Orthorhombic Ti2Cu3Ni from first principles

This crystal was built from Ti2Cu3Al (Cmmm; itself made from TiCu by substitution) by replacing Al by Ni.

We optimised the atoms and lattice with plane-wave PBEsol in our DFT code, keeping the symmetry. For comparison we relaxed it with the hybrid HSE06 (our DFT code), r2SCAN (our DFT code) and BEEF-vdW (VASP).

Computing times, on virtual CPUs of a shared AMD EPYC server
Method | k-points | One run
PBEsol (our DFT code) | 10×10×13 | 64 s on 1 CPU
BEEF-vdW (VASP) | 10×10×13 | not given
r2SCAN (our DFT code) | 10×10×13 | 57 s on 1 CPU
HSE06 (our DFT code) | 8×8×11 | 52 s on 8 CPUs
PBEsol+DMFT (w2dynamics) | 10×8×10 | not given
One run is the wall time to compute the 6-atom cell from scratch, at fixed geometry with those k-points, plus any analysis of its bands, orbitals and charges, which differs between methods. DMFT's k-points and times are for primitive cells, which can have fewer atoms, and one run covers its bands and all the iterations of its loop.

The cell's proportions changed by 63% as it relaxed. The properties listed below are for a state with no moment on Ni. HSE06 tends to make a metal's bands too wide and its moments too large, so a GGA is often nearer to measurement. BEEF-vdW is a GGA with nonlocal correlation for dispersion forces, fitted with surface chemistry in mind. The density of states is a broadened average over interpolated bands, and can be 20% or more from the value at the Fermi level itself.

Property | PBEsol | HSE06 | r2SCAN | BEEF-vdW
Formation energy (eV/atom) | −0.039 | 0.062 | −0.017 | −0.014
Volume per atom (Å³) | 12.70 | 13.17 | 12.93 | 13.54
Bulk modulus (GPa) | 150 | n/a | 148 | n/a
Density of states at E_F (states/eV per atom) | 1.14 | 0.63 | 1.03 | 1.21
Shear modulus (GPa) | 32 | n/a | 38 | n/a
Debye temperature from elasticity (K) | 299 | n/a | 324 | n/a
Highest phonon at Γ (cm⁻¹) | 266 | n/a | 263 | n/a

It has no band gap in PBEsol, and the states at the Fermi level are mainly Ti d. It has none in HSE06 either. The hybrid HSE12s in our DFT code has no result, as it relaxes the crystal to another structure. The machine-learned potential SevenNet-l3i5 has no result, as it relaxes the parent to another structure. Dynamical mean-field theory (PBEsol+DMFT in w2dynamics; U = 8.5 eV and J = 0.93 eV on Ni d; U = 3.7 eV and J = 0.57 eV on Ti d) describes the paramagnet at 600 K. Such results depend on U and J. The paramagnet is a Fermi liquid. It has a mass enhancement of 1.3 and no large unscreened d moment.

At 0 K, PBEsol finds no imaginary vibration at the zone centre.

The crystal is orthorhombic (Cmmm). Its primitive cell in extended XYZ format, in Å:
6
Lattice="1.9124 -4.9854 0 1.9124 4.9854 0 0 0 3.9961" pbc="T T T"
Ni 0 0 0
Ti 1.912 -1.583 0
Ti 1.912 1.583 0
Cu 1.912 0 1.998
Cu 1.912 -3.349 1.998
Cu 1.912 3.349 1.998